Computed properties of BaYSe2Cl (P4/mmm)

BaYSe2Cl was modelled from BaYSe2F (P4/mmm) by replacing F by Cl.

HSE06: hybrid DFT (VASP), gave the structure
r2SCAN: meta-GGA DFT (VASP), relaxed for itself
PET-MAD-S 1.6+D3(BJ): machine-learned potential, relaxed for itself

Computing times, on virtual CPUs of a shared Intel Xeon server
Method | k-points | One run
HSE06 (VASP) | 3×3×4 | 5.6 min on 4 CPUs
r2SCAN (VASP) | 5×5×6 | 3.9 min on 1 CPU
mBEEF (VASP) | 5×5×6 | 4.1 min on 1 CPU
CAM-B3LYP (VASP) | 3×3×4 | 2.8 min on 12 CPUs
PET-MAD-S 1.6+D3(BJ) | n/a | under 1 s on 1 CPU
One run is the wall time to compute the 5-atom cell from scratch, at fixed geometry with those k-points, plus any analysis of its bands, orbitals and charges, which differs between methods. Semilocal runs correct the energies, forces and stresses of HSE06 (VASP) and CAM-B3LYP (VASP) for a coarse k-mesh, and a single run's time leaves them out.

A machine-learned potential finds that this structure, once disturbed, distorts and gains at least 100 meV per atom. The HSE06 k-mesh is coarse, which can put its gap about 0.05 eV off.

Tetragonal, P4/mmm (No. 123), with a = 5.513 Å, c = 5.154 Å
Cl 1c (1/2, 1/2, 0)
Se 2e (0, 1/2, 1/2)
Y 1d (1/2, 1/2, 1/2)
Ba 1a (0, 0, 0)

At 0 K, PBEsol in the program GPAW finds it unstable, with imaginary vibration at the zone centre (down to 52i cm⁻¹).

Property | Method and value
Band gap (eV) | HSE06 gives 2.14, r2SCAN gives 1.74
Formation energy (eV/atom) | HSE06 gives −2.211, r2SCAN gives −2.310, PET-MAD-S 1.6+D3(BJ) gives −2.362
Volume per atom (Å³) | HSE06 gives 31.33, r2SCAN gives 31.49, PET-MAD-S 1.6+D3(BJ) gives 31.11
Bulk modulus (GPa) | HSE06 gives 48, r2SCAN gives 49, PET-MAD-S 1.6+D3(BJ) gives 50
Harmonic-mean electron mass (m_e) | r2SCAN gives 0.398

In HSE06 the gap is indirect; the conduction edge is mainly Y d. CAM-B3LYP typically makes a semiconductor's gap 2.5 eV too wide. The hybrid CAM-B3LYP in the program VASP disagrees on the band gap, giving 4.94 eV. LDA in the program VASP disagrees on the band gap, giving 1.11 eV. GLLB-SC in the program GPAW has no result, as it didn't converge within the allowed steps.